Relaxed structures: Mo4S5Te3

One point defect at a time was put into Mo4S5Te3: S vacancy (site 4 of 5); Mo vacancy (site 1 of 4); Te vacancy (site 1 of 3). The perfect cell has 36 atoms. Its lattice was held, and the atoms relaxed.

A neutral S vacancy (site 4 of 5) in Mo4S5Te3 (P3m1), 36-atom cell, relaxed in r2SCAN+D3(BJ):
{"group": "P31m", "cell": {"a": 5.71, "c": 26.082}, "sites": [["Mo", "1a", 0, 0, 0.1334], ["Mo", "1a", 0, 0, 0.6213], ["Mo", "2b", "1/3", "2/3", 0.1336], ["Mo", "2b", "1/3", "2/3", 0.6212], ["Mo", "3c", 0, 0.3333, 0.852], ["Mo", "3c", 0, 0.3434, 0.3883], ["S", "1a", 0, 0, 0.4414], ["S", "1a", 0, 0, 0.7953], ["S", "2b", "1/3", "2/3", 0.3301], ["S", "2b", "1/3", "2/3", 0.4475], ["S", "2b", "1/3", "2/3", 0.7953], ["S", "3c", 0, 0.3329, 0.5632], ["S", "3c", 0, 0.3335, 0.6793], ["Te", "1a", 0, 0, 0.9254], ["Te", "2b", "1/3", "2/3", 0.9254], ["Te", "3c", 0, 0.3327, 0.2061], ["Te", "3c", 0, 0.3335, 0.0611]]}

A neutral S vacancy (site 4 of 5) in Mo4S5Te3 (P3m1), 36-atom cell, relaxed in PBE+D3(BJ):
{"group": "P31m", "cell": {"a": 5.669, "c": 25.442}, "sites": [["Mo", "1a", 0, 0, 0.1326], ["Mo", "1a", 0, 0, 0.6214], ["Mo", "2b", "1/3", "2/3", 0.1329], ["Mo", "2b", "1/3", "2/3", 0.6212], ["Mo", "3c", 0, 0.3333, 0.8533], ["Mo", "3c", 0, 0.3404, 0.387], ["S", "1a", 0, 0, 0.4429], ["S", "1a", 0, 0, 0.7948], ["S", "2b", "1/3", "2/3", 0.3269], ["S", "2b", "1/3", "2/3", 0.4478], ["S", "2b", "1/3", "2/3", 0.7948], ["S", "3c", 0, 0.3328, 0.5613], ["S", "3c", 0, 0.3335, 0.6812], ["Te", "1a", 0, 0, 0.9294], ["Te", "2b", "1/3", "2/3", 0.9294], ["Te", "3c", 0, 0.3325, 0.2081], ["Te", "3c", 0, 0.3336, 0.0577]]}

A neutral Mo vacancy (site 1 of 4) in Mo4S5Te3 (P3m1), 36-atom cell, spin-polarized, relaxed in r2SCAN+D3(BJ):
{"group": "P31m", "cell": {"a": 5.71, "c": 26.082}, "sites": [["Mo", "1a", 0, 0, 0.3892], ["Mo", "2b", "1/3", "2/3", 0.3892], ["Mo", "2b", "1/3", "2/3", 0.8437], ["Mo", "3c", 0, 0.6665, 0.6221], ["Mo", "3c", 0, 0.6671, 0.1339], ["S", "1a", 0, 0, 0.564], ["S", "1a", 0, 0, 0.6801], ["S", "2b", "1/3", "2/3", 0.564], ["S", "2b", "1/3", "2/3", 0.6802], ["S", "3c", 0, 0.6652, 0.7948], ["S", "3c", 0, 0.6667, 0.3311], ["S", "3c", 0, 0.6667, 0.4473], ["Te", "1a", 0, 0, 0.0609], ["Te", "1a", 0, 0, 0.2065], ["Te", "2b", "1/3", "2/3", 0.0614], ["Te", "2b", "1/3", "2/3", 0.2064], ["Te", "3c", 0, 0.6663, 0.9228]]}

A neutral Mo vacancy (site 1 of 4) in Mo4S5Te3 (P3m1), 36-atom cell, spin-polarized, relaxed in PBE+D3(BJ):
{"group": "P31m", "cell": {"a": 5.669, "c": 25.442}, "sites": [["Mo", "1a", 0, 0, 0.3881], ["Mo", "2b", "1/3", "2/3", 0.3881], ["Mo", "2b", "1/3", "2/3", 0.8453], ["Mo", "3c", 0, 0.6664, 0.6222], ["Mo", "3c", 0, 0.6664, 0.1334], ["S", "1a", 0, 0, 0.5623], ["S", "1a", 0, 0, 0.6821], ["S", "2b", "1/3", "2/3", 0.5623], ["S", "2b", "1/3", "2/3", 0.6824], ["S", "3c", 0, 0.6667, 0.4481], ["S", "3c", 0, 0.6667, 0.3281], ["S", "3c", 0, 0.6701, 0.7946], ["Te", "1a", 0, 0, 0.0579], ["Te", "1a", 0, 0, 0.2086], ["Te", "2b", "1/3", "2/3", 0.058], ["Te", "2b", "1/3", "2/3", 0.2086], ["Te", "3c", 0, 0.6712, 0.9263]]}

A neutral Te vacancy (site 1 of 3) in Mo4S5Te3 (P3m1), 36-atom cell, spin-polarized, relaxed in r2SCAN+D3(BJ):
{"group": "P31m", "cell": {"a": 5.71, "c": 26.082}, "sites": [["Mo", "1a", 0, 0, 0.1322], ["Mo", "1a", 0, 0, 0.6216], ["Mo", "2b", "1/3", "2/3", 0.1319], ["Mo", "2b", "1/3", "2/3", 0.6216], ["Mo", "3c", 0, 0.3258, 0.8523], ["Mo", "3c", 0, 0.3333, 0.3879], ["S", "1a", 0, 0, 0.3298], ["S", "1a", 0, 0, 0.446], ["S", "1a", 0, 0, 0.7958], ["S", "2b", "1/3", "2/3", 0.3298], ["S", "2b", "1/3", "2/3", 0.446], ["S", "2b", "1/3", "2/3", 0.7961], ["S", "3c", 0, 0.3332, 0.6797], ["S", "3c", 0, 0.3334, 0.5635], ["Te", "2b", "1/3", "2/3", 0.9259], ["Te", "3c", 0, 0.3322, 0.0596], ["Te", "3c", 0, 0.3337, 0.2045]]}

A neutral Te vacancy (site 1 of 3) in Mo4S5Te3 (P3m1), 36-atom cell, spin-polarized, relaxed in PBE+D3(BJ):
{"group": "P31m", "cell": {"a": 5.669, "c": 25.442}, "sites": [["Mo", "1a", 0, 0, 0.1323], ["Mo", "1a", 0, 0, 0.6218], ["Mo", "2b", "1/3", "2/3", 0.1318], ["Mo", "2b", "1/3", "2/3", 0.6218], ["Mo", "3c", 0, 0.3255, 0.8533], ["Mo", "3c", 0, 0.3333, 0.3869], ["S", "1a", 0, 0, 0.3269], ["S", "1a", 0, 0, 0.4469], ["S", "1a", 0, 0, 0.7947], ["S", "2b", "1/3", "2/3", 0.3269], ["S", "2b", "1/3", "2/3", 0.4469], ["S", "2b", "1/3", "2/3", 0.7954], ["S", "3c", 0, 0.3332, 0.6818], ["S", "3c", 0, 0.3334, 0.5618], ["Te", "2b", "1/3", "2/3", 0.9295], ["Te", "3c", 0, 0.3317, 0.0568], ["Te", "3c", 0, 0.3339, 0.2071]]}
